Relaxed structures: UCoP2

Films of UCoP2 with (100) faces were cut to different thicknesses. Each has the bulk's composition, and bare surfaces. The in-plane lattice was held at the bulk's, and all atoms relaxed.

UCoP2 (P4/nmm), spin-polarized, relaxed in PBEsol (VASP):
{"group": "P4/nmm", "origin": 2, "cell": {"a": 3.654, "c": 8.99}, "sites": [["Co", "2a", 0.25, 0.75, 0], ["P", "2b", 0.25, 0.75, 0.5], ["P", "2c", 0.25, 0.25, 0.1473], ["U", "2c", 0.25, 0.25, 0.7373]]}

The (100) surface of UCoP2 (P4/nmm), 3.7 Å film, spin-polarized, relaxed in PBEsol (VASP):
8
Lattice="3.6537 0 0 0 8.9903 0 0 0 14.8268" pbc="T T F"
P 1.827 8.362 5.96
Co 0 0.306 6.641
P 0 4.241 6.775
U 1.827 2.147 7.22
U 0 6.843 7.607
P 1.827 4.75 8.052
Co 1.827 8.684 8.186
P 0 0.628 8.867

The (100) surface of UCoP2 (P4/nmm), 5.5 Å film, spin-polarized, relaxed in PBEsol (VASP):
12
Lattice="3.6537 0 0 0 8.9903 0 0 0 16.6536" pbc="T T F"
P 1.827 7.91 6.429
U 1.827 2.229 6.457
Co 0 0.021 6.648
P 0 4.349 6.663
Co 1.827 0.056 8.327
P 0 1.414 8.327
P 1.827 4.348 8.327
U 0 6.657 8.327
Co 0 0.021 10.006
P 0 4.349 9.99
U 1.827 2.229 10.197
P 1.827 7.91 10.225

The (100) surface of UCoP2 (P4/nmm), 7.3 Å film, spin-polarized, relaxed in PBEsol (VASP):
16
Lattice="3.6537 0 0 0 8.9903 0 0 0 18.4805" pbc="T T F"
P 1.827 8.13 6.416
U 1.827 2.214 6.65
P 0 4.2 6.561
Co 0 0.301 6.769
U 0 6.597 8.003
Co 1.827 0.14 8.407
P 1.827 4.398 8.422
P 0 1.522 8.621
P 1.827 7.468 9.859
P 0 4.592 10.059
Co 0 8.85 10.074
U 1.827 2.394 10.477
Co 1.827 8.69 11.712
U 0 6.776 11.831
P 1.827 4.79 11.92
P 0 0.86 12.064
